Monoclinic HfZrW2C4 from first principles

The starting structure is that of HfWC2 (R-3m), with 1/2 of the Hf replaced by Zr in one ordered arrangement.

The geometry is from r2SCAN (our DFT code, 500 eV cutoff) under symmetry constraints. Values from the hybrid HSE06 (our DFT code) and PBEsol (our DFT code) follow a separate relaxation.

Computing times, on virtual CPUs of a shared AMD EPYC server
Method | k-points | One run
r2SCAN (our DFT code) | 7×12×7 | 1.8 min on 1 CPU
PBEsol (our DFT code) | 7×12×7 | 1.7 min on 1 CPU
OFR2 (VASP) | 7×12×7 | not given
r2SCAN+SOC (our DFT code) | 7×12×7 | 2.4 min on 2 CPUs
HSE06 (our DFT code) | 6×10×6 | 79 s on 4 CPUs
HISS (our DFT code) | 6×10×6 | 97 s on 4 CPUs
RPA@r2SCAN (VASP) | n/a | not given
One run is the wall time to compute the 8-atom cell from scratch, at fixed geometry with those k-points, plus any analysis of its bands, orbitals and charges, which differs between methods. The RPA's time for a cell covers about twenty starts of its program, on the primitive cell and several k-meshes, which count as one run.

The formation energy's elemental references include diamond-cubic C. HSE06 tends to make a metal's bands too wide and its moments too large, so a GGA is often nearer to measurement. The density of states is a broadened average over interpolated bands, and can be 20% or more from the value at the Fermi level itself.

data_HfZrW2C4
_symmetry_space_group_name_H-M 'P2/m'
_symmetry_Int_Tables_number 10
_cell_length_a 5.505
_cell_length_b 3.175
_cell_length_c 5.519
_cell_angle_alpha 90
_cell_angle_beta 109.4
_cell_angle_gamma 90
loop_
_atom_site_label
_atom_site_fract_x
_atom_site_fract_y
_atom_site_fract_z
C1 0.2473 0 0.7357
C2 0.2574 0.5 0.2659
Zr1 0 0 0
Hf1 0.5 0.5 0
W1 0.5 0 0.5
W2 0 0.5 0.5

At 0 K, the machine-learned potential PET-OMAD-S finds it unstable, with imaginary vibration at the zone centre (down to 95i cm⁻¹). The RPA's numerical error is about 5 meV per atom in a crystal with a clear gap and 15 in one without, or at times three times that, so it doesn't resolve smaller differences. In RPA@r2SCAN (VASP), at the r2SCAN geometry, this crystal's formation energy from the elements is −0.517 eV/atom.

Formation energy (eV/atom): r2SCAN gives −0.547, HSE06 gives −0.491, PBEsol gives −0.508
Volume per atom (Å³): r2SCAN gives 11.37, HSE06 gives 11.24, PBEsol gives 11.17
Bulk modulus (GPa): r2SCAN gives 310, PBEsol gives 317
Density of states at E_F (states/eV per atom): r2SCAN gives 0.26, HSE06 gives 0.22, PBEsol gives 0.28
Shear modulus (GPa): r2SCAN gives 217, PBEsol gives 218
Debye temperature from elasticity (K): r2SCAN gives 610, PBEsol gives 610

It has no band gap in r2SCAN, and the states at the Fermi level are mainly W d and C p. It has none in HSE06 or HISS either.